Relaxed structures: WMoGeSi3

One point defect at a time was put into WMoGeSi3: W-on-Ge antisite; Mo vacancy; Ge-on-Mo antisite. The perfect cell has 24 atoms. Its lattice was held, and the atoms relaxed.

WMoGeSi3 (P4mm), relaxed in PBE (Quantum ESPRESSO):
{"group": "P4mm", "cell": {"a": 3.252, "c": 7.983}, "sites": [["Ge", "1b", 0.5, 0.5, 0.163], ["Mo", "1a", 0, 0, 0.9931], ["Si", "1a", 0, 0, 0.3423], ["Si", "1a", 0, 0, 0.667], ["Si", "1b", 0.5, 0.5, 0.8318], ["W", "1b", 0.5, 0.5, 0.5028]]}

A neutral W-on-Ge antisite in WMoGeSi3 (P4mm), 24-atom cell, relaxed in PBE (Quantum ESPRESSO):
{"group": "I4mm", "cell": {"a": 6.504, "c": 15.966}, "sites": [["Ge", "2a", 0, 0, 0.168], ["Ge", "4b", 0, 0.5, 0.1668], ["Mo", "8c", 0.2489, 0.2489, 0.2541], ["Si", "2a", 0, 0, 0.3354], ["Si", "2a", 0, 0, 0.8331], ["Si", "4b", 0, 0.5, 0.3353], ["Si", "8c", 0.2491, 0.2491, 0.579], ["Si", "8c", 0.2492, 0.2492, 0.9167], ["W", "2a", 0, 0, 0.5003], ["W", "2a", 0, 0, 0.6669], ["W", "2a", 0, 0, 0.9986], ["W", "4b", 0, 0.5, 0.4971]]}

A neutral Mo vacancy in WMoGeSi3 (P4mm), 24-atom cell, relaxed in PBE (Quantum ESPRESSO):
{"group": "I4mm", "cell": {"a": 6.504, "c": 15.966}, "sites": [["Ge", "8c", 0.2416, 0.2416, 0.9204], ["Mo", "2a", 0, 0, 0.5035], ["Mo", "4b", 0, 0.5, 0.0033], ["Si", "2a", 0, 0, 0.1669], ["Si", "2a", 0, 0, 0.3314], ["Si", "2a", 0, 0, 0.6651], ["Si", "2a", 0, 0, 0.8251], ["Si", "4b", 0, 0.5, 0.1655], ["Si", "4b", 0, 0.5, 0.3298], ["Si", "8c", 0.2482, 0.2482, 0.0832], ["W", "8c", 0.2493, 0.2493, 0.2483]]}

A neutral Ge-on-Mo antisite in WMoGeSi3 (P4mm), 24-atom cell, relaxed in PBE (Quantum ESPRESSO):
{"group": "I4mm", "cell": {"a": 6.504, "c": 15.966}, "sites": [["Ge", "2a", 0, 0, 0.0106], ["Ge", "8c", 0.2475, 0.2475, 0.4164], ["Mo", "2a", 0, 0, 0.5037], ["Mo", "4b", 0, 0.5, 0.0031], ["Si", "2a", 0, 0, 0.1709], ["Si", "2a", 0, 0, 0.3296], ["Si", "2a", 0, 0, 0.6677], ["Si", "2a", 0, 0, 0.8256], ["Si", "4b", 0, 0.5, 0.1654], ["Si", "4b", 0, 0.5, 0.328], ["Si", "8c", 0.24, 0.24, 0.5857], ["W", "8c", 0.2493, 0.2493, 0.2476]]}
